Crystal record: CrMoO6 (P4mm)

CrMoO6 was derived from WMoO6 (P4mm; itself made from WO3 by substitution) by replacing W by Cr.

The geometry is from PBE (our DFT code, 420 eV cutoff) under symmetry constraints. Values from the machine-learned potential MACE-MPA-0, r2SCAN (VASP) and LDA (Quantum ESPRESSO) follow a separate relaxation.

Computing times, on virtual CPUs of a shared Intel Xeon (Granite Rapids) server
Method | k-points | One run
PBE (our DFT code) | 5×5×6 | 29 s on 1 CPU
LDA (Quantum ESPRESSO) | 5×5×6 | not given
r2SCAN (VASP) | 5×5×6 | not given
MACE-MPA-0 | n/a | under 1 s on 1 CPU
One run is the wall time to compute the 8-atom cell from scratch, at fixed geometry with those k-points, plus any analysis of its bands, orbitals and charges, which differs between methods.

A machine-learned potential finds that this structure, once disturbed, distorts and gains at least 37 meV per atom. Relaxed with PBE (Quantum ESPRESSO) in place of PBE (our DFT code), this cell has proportions that differ by 2%, so its geometry is uncertain. The properties listed below are for a state with no moment on Cr.

data_CrMoO6
_symmetry_space_group_name_H-M 'P4mm'
_symmetry_Int_Tables_number 99
_cell_length_a 5.069
_cell_length_b 5.069
_cell_length_c 4.691
_cell_angle_alpha 90
_cell_angle_beta 90
_cell_angle_gamma 90
loop_
_atom_site_label
_atom_site_fract_x
_atom_site_fract_y
_atom_site_fract_z
O1 0.5 0.5 0.5482
O2 0 0 0.4318
O3 0.2428 0.2428 0.003
Mo1 0.5 0.5 0.9095
Cr1 0 0 0.0984

Cr has 5 O at 1.56 to 1.80 Å; Mo has 5 O at 1.69 to 1.90 Å.

Method | Formation energy (eV/atom) | Volume per atom (Å³) | Highest TO phonon at Γ (cm⁻¹)
PBE | −1.690 | 15.06 | 1027
MACE-MPA-0 | n/a | 16.45 | 1012
r2SCAN | −1.721 | 13.65 | n/a
LDA | −1.977 | 12.76 | n/a

It has no band gap in PBE.

At 0 K, PBE finds it unstable, with imaginary vibration at the zone centre (down to 1142i cm⁻¹).